Crystal record: Ti2SnS2SeTe3 (P1)

Ti2SnS2SeTe3 was modelled from Hf3S2SeTe3 (R3; itself made from HfSTe by substitution) by replacing Hf by Ti, then replacing 33.3% of the Ti by Sn in an ordered pattern.

The geometry is from r2SCAN+D3(BJ) (VASP, 450 eV cutoff). Single-point runs followed with the hybrid HSE06+D3(BJ) (VASP). Values from rev-vdW-DF2 (VASP) follow a separate relaxation.

Computing times, on virtual CPUs of a shared Intel Xeon server
Method | k-points | One run
r2SCAN+D3(BJ) (VASP) | 6×6×6 | not given
r2SCAN+D3(BJ) (GPAW) | 6×6×6 | 9.6 min on 8 CPUs
rev-vdW-DF2 (VASP) | 6×6×6 | not given
SCAN (VASP) | 6×6×6 | not given
MS-B86bl (VASP) | 6×6×6 | not given
HSE06+D3(BJ) (VASP) | 6×6×6 | not given
One run is the wall time to compute the 9-atom cell from scratch, at fixed geometry with those k-points, plus any analysis of its bands, orbitals and charges, which differs between methods. HSE06+D3(BJ) (VASP) takes its exact exchange from every second k-point along each axis.

The formation energy's elemental references include the S8 molecule. HSE06+D3(BJ) tends to make a metal's bands too wide and its moments too large, so a GGA is often nearer to measurement. The density of states is a broadened average over interpolated bands, and can be 20% or more from the value at the Fermi level itself.

The crystal is triclinic (P1). Its primitive cell in POSCAR format:
Ti2SnS2SeTe3
1.0
3.3134 1.8793 6.3803
-3.2063 1.8341 6.3399
0.0143 -3.7463 6.3696
S Se Te Sn Ti
2 1 3 1 2
Direct
0.7487 0.7351 0.7438
0.0658 0.076 0.0853
0.4118 0.4245 0.4077
0.6163 0.9136 0.2061
0.2508 0.5358 0.9606
0.8798 0.2802 0.5761
0.3301 0.9968 0.6627
0.9998 0.693 0.3534
0.697 0.345 0.0043

Property | r2SCAN+D3(BJ) | HSE06+D3(BJ) | rev-vdW-DF2
Formation energy (eV/atom) | −0.825 | n/a | −0.750
Volume per atom (Å³) | 25.83 | n/a | 26.11
Density of states within 0.4 eV of E_F (states/eV per atom) | 0.41 | 0.30 | 0.47

It has no band gap in r2SCAN+D3(BJ), and the states at the Fermi level are mainly Ti d and Te p. It has none in HSE06+D3(BJ) either.

Its r2SCAN+D3(BJ) energy of mixing from Ti3S2SeTe3 and Sn3S2SeTe3 in the R3 structure is +44 meV/atom.